Crystal record: TaNb2WS2O6 (Cm)

TaNb2WS2O6 was modelled from TaNb2WS8 (Imm2; itself made from WS2 by substitution) by replacing 75% of the S by O in an ordered pattern.

We optimised the atoms and lattice with plane-wave r2SCAN+D3(BJ) in VASP, keeping the symmetry. We then ran optPBE-vdW (VASP) on the result. For comparison we relaxed it with rev-vdW-DF2 (VASP).

Computing times, on virtual CPUs of a shared Intel Xeon server
Method | k-points | One run
r2SCAN+D3(BJ) (VASP) | 10×10×10 | not given
rev-vdW-DF2 (VASP) | 10×10×10 | not given
optPBE-vdW (VASP) | 10×10×10 | not given
PBEsol+DMFT (w2dynamics) | 12×8×12 | 16 min on 16 CPUs
One run is the wall time to compute the 12-atom cell from scratch, at fixed geometry with those k-points, plus any analysis of its bands, orbitals and charges, which differs between methods. DMFT's k-points and times are for primitive cells, which can have fewer atoms, and one run covers its bands and all the iterations of its loop.

The formation energy's elemental references include the S8 molecule. optPBE-vdW is a nonlocal van der Waals functional whose exchange was fitted to molecular dimers. The density of states is a broadened average over interpolated bands, and can be 20% or more from the value at the Fermi level itself.

The crystal is monoclinic (Cm). Its primitive cell in extended XYZ format, in Å:
12
Lattice="-3.0105 0 0 0 -0.0416 -5.2276 1.5053 -10.9811 -2.7012" pbc="T T T"
S -1.505 -1.547 -0.934
S -1.505 -7.085 -4.322
O 0 -6.592 -1.725
O 0 -9.795 -3.575
O 0 -4.236 -1.682
O 0 -1.085 -3.512
O -1.505 -9.714 -6.27
O -1.505 -4.37 -4.527
Nb -1.505 -5.491 -6.183
Nb 0 -5.37 -3.391
Ta 0 -10.898 -7.018
W -1.505 -10.914 -4.521

Method | Formation energy (eV/atom) | Volume per atom (Å³) | Density of states within 0.4 eV of E_F (states/eV per atom)
r2SCAN+D3(BJ) | −2.061 | 14.37 | 0.30
rev-vdW-DF2 | −2.040 | 14.47 | 0.41
optPBE-vdW | n/a | n/a | 0.37

It has no band gap in r2SCAN+D3(BJ). Dynamical mean-field theory (PBEsol+DMFT in w2dynamics; U = 3.1 eV and J = 0.48 eV on Nb d; a static U of 8 eV on O p and 3 eV on S p) describes the paramagnet at 600 K. Such results depend on U and J, and some true Mott insulators stay metals. The paramagnet is a Fermi liquid. It has a mass enhancement of 1.1 and no large unscreened d moment.

Its r2SCAN+D3(BJ) energy of mixing from TaNb2WS8 and TaNb2WO8 in the Imm2 structure is +9 meV/atom.